Relaxed structures: Nb8V

The amount of W in Nb8V was varied, by putting it in place of one Nb atom (14-fold site) in cells of 27, 18 and 9 atoms. In each cell the atoms and the lattice relaxed.

Nb8V (I4/mmm), relaxed in HSE06:
{"group": "I4/mmm", "cell": {"a": 9.791, "c": 3.254}, "sites": [["Nb", "8h", 0.1603, 0.1603, 0.5], ["Nb", "8i", 0, 0.3299, 0], ["V", "2a", 0, 0, 0]]}

W substituting for Nb (14-fold site) in Nb8V (I4/mmm), 4.17% W, relaxed in r2SCAN:
{"group": "Fmm2", "cell": {"a": 9.798, "b": 13.869, "c": 13.87}, "sites": [["Nb", "4a", 0, 0, 0.6713], ["Nb", "8c", 0, 0.1618, 0.8335], ["Nb", "8c", 0, 0.165, 0.4984], ["Nb", "8c", 0, 0.165, 0.1674], ["Nb", "8d", 0.165, 0, 0.1695], ["Nb", "8d", 0.1672, 0, 0.4948], ["Nb", "16e", 0.1647, 0.1629, 0.9983], ["Nb", "16e", 0.1666, 0.1616, 0.333], ["Nb", "16e", 0.1667, 0.1652, 0.6681], ["V", "4a", 0, 0, 0.3338], ["V", "8d", 0.1607, 0, 0.8372], ["W", "4a", 0, 0, 0.9954]]}

W substituting for Nb (14-fold site) in Nb8V (I4/mmm), 4.17% W, relaxed in PBEsol:
{"group": "Fmm2", "cell": {"a": 9.715, "b": 13.744, "c": 13.735}, "sites": [["Nb", "4a", 0, 0, 0.3292], ["Nb", "8c", 0, 0.162, 0.1664], ["Nb", "8c", 0, 0.1651, 0.8327], ["Nb", "8c", 0, 0.1651, 0.5015], ["Nb", "8d", 0.1652, 0, 0.8307], ["Nb", "8d", 0.1674, 0, 0.5048], ["Nb", "16e", 0.1651, 0.1635, 0.0015], ["Nb", "16e", 0.1665, 0.1621, 0.6669], ["Nb", "16e", 0.1666, 0.1653, 0.3319], ["V", "4a", 0, 0, 0.6663], ["V", "8d", 0.1617, 0, 0.1634], ["W", "4a", 0, 0, 0.0043]]}

W substituting for Nb (14-fold site) in Nb8V (I4/mmm), 4.17% W, relaxed in HSE06:
{"group": "Fmm2", "cell": {"a": 9.751, "b": 13.827, "c": 13.83}, "sites": [["Nb", "4a", 0, 0, 0.6726], ["Nb", "8c", 0, 0.161, 0.8331], ["Nb", "8c", 0, 0.1651, 0.4986], ["Nb", "8c", 0, 0.1653, 0.1675], ["Nb", "8d", 0.1649, 0, 0.1707], ["Nb", "8d", 0.1663, 0, 0.4934], ["Nb", "16e", 0.1645, 0.1625, 0.9982], ["Nb", "16e", 0.1663, 0.1601, 0.333], ["Nb", "16e", 0.1668, 0.1651, 0.6682], ["V", "4a", 0, 0, 0.3338], ["V", "8d", 0.1596, 0, 0.8376], ["W", "4a", 0, 0, 0.9943]]}

W substituting for Nb (14-fold site) in Nb8V (I4/mmm), 6.25% W, relaxed in r2SCAN:
18
Lattice="0.006 -0.0041 6.5288 -4.8925 -4.8951 -1.6337 4.8973 -4.902 1.6398" pbc="T T T"
Nb -3.306 -6.481 0.001
Nb -0.018 -3.212 0.016
Nb -1.651 -4.889 1.631
W -1.58 -1.585 1.631
Nb 1.611 -8.189 1.652
Nb 1.687 -4.921 1.653
V 4.857 -4.94 1.685
Nb -3.285 -3.296 3.25
V -0.032 -0.039 3.22
Nb 0.011 -6.558 3.271
Nb -3.305 -6.479 3.265
Nb 3.317 -3.319 3.271
Nb -0.015 -3.214 3.253
Nb -1.571 -8.214 4.898
Nb -1.654 -4.901 4.898
Nb 1.693 -4.922 4.887
Nb 0.014 -6.564 6.532
Nb 3.322 -6.485 6.536

W substituting for Nb (14-fold site) in Nb8V (I4/mmm), 6.25% W, relaxed in PBEsol:
18
Lattice="-0.0069 -0.0065 6.4721 -4.8423 -4.8461 -1.6081 4.8501 -4.8571 1.6177" pbc="T T T"
Nb -0.014 -3.188 0.015
Nb 1.597 -8.111 1.636
Nb 1.663 -4.871 1.635
Nb -1.636 -4.842 1.622
W -1.571 -1.573 1.621
Nb 1.57 -1.575 1.618
V 4.815 -4.889 1.653
Nb 0.008 -6.495 3.244
Nb -3.275 -6.422 3.245
Nb -3.258 -3.262 3.231
Nb 3.277 -3.288 3.236
Nb -0.017 -3.192 3.229
V -0.032 -0.035 3.201
Nb 1.662 -4.874 4.846
Nb -1.568 -8.132 4.862
Nb -1.645 -4.856 4.86
Nb 0.002 -6.501 6.479
Nb 3.276 -6.431 6.475

W substituting for Nb (14-fold site) in Nb8V (I4/mmm), 6.25% W, relaxed in HSE06:
18
Lattice="0.0089 -0.0015 6.4982 -4.8787 -4.8822 -1.6301 4.8825 -4.8867 1.6323" pbc="T T T"
Nb -3.302 -6.449 -0.003
Nb -0.02 -3.196 0.015
Nb -1.557 -8.197 1.626
Nb 1.594 -8.176 1.641
Nb -1.646 -4.875 1.62
Nb 1.688 -4.909 1.644
W -1.562 -1.568 1.621
V 4.841 -4.927 1.678
Nb -3.306 -6.449 3.247
Nb -3.285 -3.299 3.233
Nb -0.017 -3.198 3.236
V -0.035 -0.04 3.205
Nb 0.01 -6.541 3.253
Nb -1.553 -8.199 4.869
Nb -1.651 -4.887 4.873
Nb 1.694 -4.907 4.862
Nb 0.014 -6.546 6.499
Nb 3.324 -6.453 6.503

W substituting for Nb (14-fold site) in Nb8V (I4/mmm), 12.5% W, relaxed in r2SCAN:
9
Lattice="0 0 3.2451 4.8827 4.8827 1.6225 -4.8961 4.8961 1.6225" pbc="T T T"
Nb -1.581 1.584 1.623
Nb 1.618 1.618 1.623
V 4.825 4.825 1.623
Nb 1.687 4.854 1.623
Nb 0.003 3.238 3.245
Nb -3.312 3.315 3.245
W 3.301 3.301 3.245
Nb -0.042 6.584 3.245
Nb -1.658 4.899 4.868

W substituting for Nb (14-fold site) in Nb8V (I4/mmm), 12.5% W, relaxed in PBEsol:
9
Lattice="0 0 3.219 4.8341 4.8341 1.6095 -4.8548 4.8548 1.6095" pbc="T T T"
Nb -1.572 1.572 1.609
Nb 1.602 1.602 1.609
Nb 1.661 4.814 1.609
V 4.784 4.784 1.609
Nb 0.001 3.208 3.219
Nb -3.282 3.283 3.219
W 3.266 3.266 3.219
Nb -0.041 6.516 3.219
Nb -1.646 4.856 4.828

W substituting for Nb (14-fold site) in Nb8V (I4/mmm), 12.5% W, relaxed in HSE06:
9
Lattice="0 0 3.2322 4.8646 4.8646 1.6161 -4.882 4.882 1.6161" pbc="T T T"
Nb -1.563 1.575 1.616
Nb 1.602 1.602 1.616
Nb 1.683 4.834 1.616
V 4.805 4.805 1.616
Nb -0.002 3.225 3.232
Nb -3.307 3.319 3.232
W 3.3 3.3 3.232
Nb -0.048 6.565 3.232
Nb -1.657 4.88 4.848
